Trigonal CsGeH3 from first principles

The starting structure is a calculated one from the Open Quantum Materials Database.

Quantum ESPRESSO relaxed the cell in PBEsol, with GBRV 1.5 ultrasoft PBEsol pseudopotentials, cutoffs of 45 Ry for the orbitals and 360 Ry for the density, and Gaussian smearing of 0.02 eV. That geometry also served for G0W0@r2SCAN (VASP). A copy was also relaxed with the machine-learned potential PET-OMAD-S.

Computing times, on virtual CPUs of a shared Intel Xeon server
Method | k-points | One run
PBEsol (Quantum ESPRESSO) | 6×6×6 | 48 s on 1 CPU
r2SCAN (VASP) | 6×6×6 | not given
HLE17 (VASP) | 6×6×6 | not given
DD-r2SCANH (VASP) | 3×3×3 | not given
HSE06 (VASP) | 4×4×4 | not given
G0W0@r2SCAN (VASP) | 4×4×4 | not given
QSGW (VASP) | 2×2×2 | not given
RPA@r2SCAN (VASP) | n/a | not given
PET-OMAD-S | n/a | under 1 s on 1 CPU
One run is the wall time to compute the 5-atom cell from scratch, at fixed geometry with those k-points, plus any analysis of its bands, orbitals and charges, which differs between methods. One run of DD-r2SCANH (VASP) leaves out the run for its permittivity. Semilocal runs correct the energies, forces and stresses of HSE06 (VASP) for a coarse k-mesh, and a single run's time leaves them out. The RPA's time for a cell covers about twenty starts of its program, on the primitive cell and several k-meshes, which count as one run.

The G0W0@r2SCAN gap is rough, as its basis and k-mesh aren't fully converged.

The crystal is trigonal (R3m). Its primitive cell in extended XYZ format, in Å:
5
Lattice="3.1947 1.8445 2.5821 -3.1947 1.8445 2.5821 0 -3.689 2.5821" pbc="T T T"
H -1.157 0.668 4.673
H 0 -1.336 4.673
H 1.157 0.668 4.673
Ge 0 0 3.749
Cs 0 0 7.726

Property | PBEsol | G0W0@r2SCAN | PET-OMAD-S
Band gap (eV) | 1.59 | 3.21 | n/a
Formation energy (eV/atom) | −0.182 | n/a | −0.175
Volume per atom (Å³) | 18.26 | n/a | 18.90
Bulk modulus (GPa) | 12 | n/a | 10
Harmonic-mean electron mass (m_e) | 0.925 | n/a | n/a

In PBEsol the valence edge is mainly Ge p; the conduction edge is mainly Cs d and Ge p. In VASP, PBEsol gives a harmonic-mean electron mass of 0.654 m_e. QSGW tends to overestimate gaps. The self-consistent QSGW in the program VASP gives a band gap of 3.54 eV. Local-orbital LDA in the program SIESTA disagrees on the formation energy, giving −0.347 eV/atom. The hybrid HSE06 in the program VASP disagrees on the volume per atom, giving 20.62 Å³.

At 0 K, PBEsol finds no imaginary vibration at the zone centre. The RPA's numerical error is about 5 meV per atom in a crystal with a clear gap and 15 in one without, or at times three times that, so it doesn't resolve smaller differences. In RPA@r2SCAN (VASP), at the PBEsol geometry and so with some strain energy, this crystal's formation energy from the elements is −0.158 eV/atom.